Relaxed structures: Rh2NiGa3

Films of Rh2NiGa3 were cut with (110) or (101) faces. Each has the bulk's composition, and bare surfaces. Indices refer to the conventional cell of the ordered crystal (P4/mmm). On the cubic axes of the simpler crystal in which Ni and Rh aren't told apart, (110) is of the type {110} and (101) is of the type {310}. The in-plane lattice was held at the bulk's, and all atoms relaxed.

Rh2NiGa3 (P4/mmm), relaxed in r2SCAN:
{"group": "P4/mmm", "cell": {"a": 2.975, "c": 8.824}, "sites": [["Ga", "1d", 0.5, 0.5, 0.5], ["Ga", "2h", 0.5, 0.5, 0.1542], ["Ni", "1a", 0, 0, 0], ["Rh", "2g", 0, 0, 0.328]]}

Rh2NiGa3 (P4/mmm), relaxed in PBEsol:
{"group": "P4/mmm", "cell": {"a": 2.97, "c": 8.798}, "sites": [["Ga", "1d", 0.5, 0.5, 0.5], ["Ga", "2h", 0.5, 0.5, 0.1545], ["Ni", "1a", 0, 0, 0], ["Rh", "2g", 0, 0, 0.3279]]}

The (110) surface of Rh2NiGa3 (P4/mmm), 8.5 Å film, relaxed in r2SCAN:
24
Lattice="8.8264 0 0 0 4.2074 0 0 0 19.3609" pbc="T T F"
Ga 1.392 0 6.374
Ga 4.413 0 6.356
Ga 7.434 0 6.374
Rh 2.864 2.104 6.607
Rh 5.963 2.104 6.607
Ni 0 2.104 6.659
Ga 1.404 2.104 8.613
Ga 4.413 2.104 8.594
Ga 7.422 2.104 8.613
Ni 0 0 8.706
Rh 2.891 0 8.674
Rh 5.936 0 8.674
Ga 1.404 0 10.747
Ga 7.422 0 10.747
Ni 0 2.104 10.655
Rh 2.891 2.104 10.686
Rh 5.936 2.104 10.686
Ga 4.413 0 10.767
Ni 0 0 12.702
Rh 2.864 0 12.754
Rh 5.963 0 12.754
Ga 1.392 2.104 12.987
Ga 4.413 2.104 13.005
Ga 7.434 2.104 12.987

The (110) surface of Rh2NiGa3 (P4/mmm), 8.5 Å film, relaxed in PBEsol:
24
Lattice="8.8068 0 0 0 4.1979 0 0 0 19.3609" pbc="T T F"
Ga 1.399 0 6.379
Ga 4.403 0 6.353
Ga 7.408 0 6.379
Rh 2.864 2.099 6.619
Rh 5.943 2.099 6.619
Ni 0 2.099 6.66
Ga 1.401 2.099 8.616
Ga 4.403 2.099 8.602
Ga 7.406 2.099 8.616
Ni 0 0 8.706
Rh 2.884 0 8.678
Rh 5.923 0 8.678
Ga 1.401 0 10.745
Ga 7.406 0 10.745
Ni 0 2.099 10.655
Rh 2.884 2.099 10.683
Rh 5.923 2.099 10.683
Ga 4.403 0 10.759
Ni 0 0 12.701
Rh 2.864 0 12.742
Rh 5.943 0 12.742
Ga 1.399 2.099 12.981
Ga 4.403 2.099 13.008
Ga 7.408 2.099 12.981

The (101) surface of Rh2NiGa3 (P4/mmm), 11.3 Å film, relaxed in r2SCAN:
24
Lattice="9.3139 0 0 0 2.9751 0 0 0 23.4555" pbc="T T F"
Ga 0.513 1.488 6.632
Rh 5.509 0 6.775
Ga 3.627 1.488 7.312
Ni 8.251 0 7.615
Rh 1.775 0 8.332
Ga 6.489 1.488 8.46
Ga 9.119 1.488 9.359
Rh 4.559 0 9.454
Ni 7.321 0 10.321
Ga 2.645 1.488 10.276
Rh 0.736 0 11.226
Ga 5.516 1.488 11.281
Rh 3.559 0 12.23
Ga 8.093 1.488 12.174
Ni 6.288 0 13.134
Ga 1.651 1.488 13.179
Rh 9.05 0 14.002
Ga 4.491 1.488 14.097
Ga 7.12 1.488 14.995
Rh 2.521 0 15.123
Ni 5.358 0 15.84
Ga 0.669 1.488 16.143
Rh 8.1 0 16.681
Ga 3.783 1.488 16.823

The (101) surface of Rh2NiGa3 (P4/mmm), 11.3 Å film, relaxed in PBEsol:
24
Lattice="9.2932 0 0 0 2.9684 0 0 0 23.4555" pbc="T T F"
Ga 0.518 1.484 6.627
Rh 5.521 0 6.793
Ga 3.629 1.484 7.32
Ni 8.225 0 7.622
Rh 1.777 0 8.341
Ga 6.475 1.484 8.484
Ga 9.108 1.484 9.358
Rh 4.546 0 9.462
Ni 7.307 0 10.33
Ga 2.637 1.484 10.281
Rh 0.736 0 11.227
Ga 5.499 1.484 11.284
Rh 3.55 0 12.229
Ga 8.079 1.484 12.171
Ni 6.272 0 13.126
Ga 1.648 1.484 13.175
Rh 9.033 0 13.994
Ga 4.471 1.484 14.097
Ga 7.104 1.484 14.971
Rh 2.509 0 15.115
Ni 5.354 0 15.834
Ga 0.657 1.484 16.135
Rh 8.058 0 16.663
Ga 3.768 1.484 16.829
